Computed properties of PbSi3CGe3 (R3m)

PbSi3CGe3 was built from SnSi3CGe3 (R3m; itself made from SiGe by substitution) by replacing Sn by Pb.

Method
The geometry is from r2SCAN (VASP, 520 eV cutoff) under symmetry constraints. Single-point runs followed with PBEsol (Quantum ESPRESSO). Values from PBE (GPAW) and the machine-learned potential PET-OMat-S follow a separate relaxation.

Computing times, on virtual CPUs of a shared server
Method | k-points | One run
r2SCAN (VASP) | 7×7×7 | not given
r2SCAN (GPAW) | 7×7×7 | 2.8 min on 4 CPUs
PBE (GPAW) | 7×7×7 | 3.1 min on 2 CPUs
PBEsol (Quantum ESPRESSO) | 7×7×7 | not given
SCAN (GPAW) | 7×7×7 | 2.2 min on 8 CPUs
PET-OMat-S | n/a | under 1 s on 1 CPU
One run is the wall time to compute the 8-atom cell from scratch, at fixed geometry with those k-points, plus any analysis of its bands, orbitals and charges, which differs between methods.

The density of states is a broadened average over interpolated bands, and can be 20% or more from the value at the Fermi level itself. The formation energy's elemental references include diamond-cubic C.

Structure
The crystal is trigonal (R3m). Its primitive cell in extended XYZ format, in Å:
8
Lattice="-3.8104 -2.2 -3.1897 0 4.3999 -3.1897 3.8104 -2.2 -3.1897" pbc="T T T"
C 0 0 -2.595
Si -1.682 0.971 -3.126
Si 0 -1.942 -3.126
Si 1.682 0.971 -3.126
Ge -1.762 1.017 -5.51
Ge 0 -2.034 -5.51
Ge 1.762 1.017 -5.51
Pb 0 0 -0.206

Properties
Formation energy (eV/atom): r2SCAN gives 0.381, PBE gives 0.394, PET-OMat-S gives 0.367
Volume per atom (Å³): r2SCAN gives 20.05, PBE gives 20.74, PET-OMat-S gives 20.62
Bulk modulus (GPa): PET-OMat-S gives 73
Density of states at E_F (states/eV per atom): r2SCAN gives 0.13, PBE gives 0.27, PBEsol gives 0.21

It has no band gap in r2SCAN.

Stability
At 0 K, PET-OMat-S finds no imaginary vibration in a supercell of 64 atoms. In r2SCAN it is unstable against its elements.